Relaxed structures: Sc3PO7

The amount of F in Sc3PO7 was varied, by putting it in place of one O atom (4-fold site) in cells of 44, 22 and 11 atoms. In each cell the atoms and the lattice relaxed.

F substituting for O (4-fold site) in Sc3PO7 (R3m), 3.57% F, spin-polarized, relaxed in PBEsol (Quantum ESPRESSO):
{"group": "R3m", "cell": {"a": 8.319, "c": 28.933}, "sites": [["F", "3a", 0, 0, 0.2277], ["O", "3a", 0, 0, 0.4743], ["O", "3a", 0, 0, 0.723], ["O", "3a", 0, 0, 0.9745], ["O", "9b", 0.0764, 0.5382, 0.5687], ["O", "9b", 0.0792, 0.5396, 0.319], ["O", "9b", 0.0812, 0.5406, 0.0693], ["O", "9b", 0.0836, 0.5418, 0.8205], ["O", "9b", 0.1016, 0.2032, 0.7933], ["O", "9b", 0.1017, 0.2034, 0.0461], ["O", "9b", 0.102, 0.204, 0.5453], ["O", "9b", 0.1025, 0.2051, 0.2961], ["P", "3a", 0, 0, 0.0296], ["P", "3a", 0, 0, 0.2862], ["P", "3a", 0, 0, 0.5293], ["P", "3a", 0, 0, 0.7775], ["Sc", "9b", 0.1973, 0.3945, 0.8426], ["Sc", "9b", 0.2028, 0.4056, 0.0952], ["Sc", "9b", 0.2032, 0.4064, 0.5947], ["Sc", "9b", 0.2057, 0.4113, 0.3457]]}

F substituting for O (4-fold site) in Sc3PO7 (R3m), 7.14% F, spin-polarized, relaxed in PBEsol (Quantum ESPRESSO):
{"group": "R3m", "cell": {"a": 8.347, "c": 14.525}, "sites": [["F", "3a", 0, 0, 0.5441], ["O", "3a", 0, 0, 0.0527], ["O", "9b", 0.0744, 0.5372, 0.3619], ["O", "9b", 0.0774, 0.5387, 0.863], ["O", "9b", 0.1014, 0.2027, 0.9096], ["O", "9b", 0.1024, 0.2049, 0.4088], ["P", "3a", 0, 0, 0.4262], ["P", "3a", 0, 0, 0.9429], ["Sc", "9b", 0.2029, 0.4057, 0.8119], ["Sc", "9b", 0.205, 0.41, 0.3123]]}

F substituting for O (4-fold site) in Sc3PO7 (R3m), 14.3% F, spin-polarized, relaxed in PBEsol (Quantum ESPRESSO):
{"group": "R3m", "cell": {"a": 8.352, "c": 7.453}, "sites": [["F", "3a", 0, 0, 0.916], ["O", "9b", 0.0674, 0.5337, 0.2698], ["O", "9b", 0.1022, 0.2043, 0.184], ["P", "3a", 0, 0, 0.1451], ["Sc", "9b", 0.2065, 0.4129, 0.3697]]}
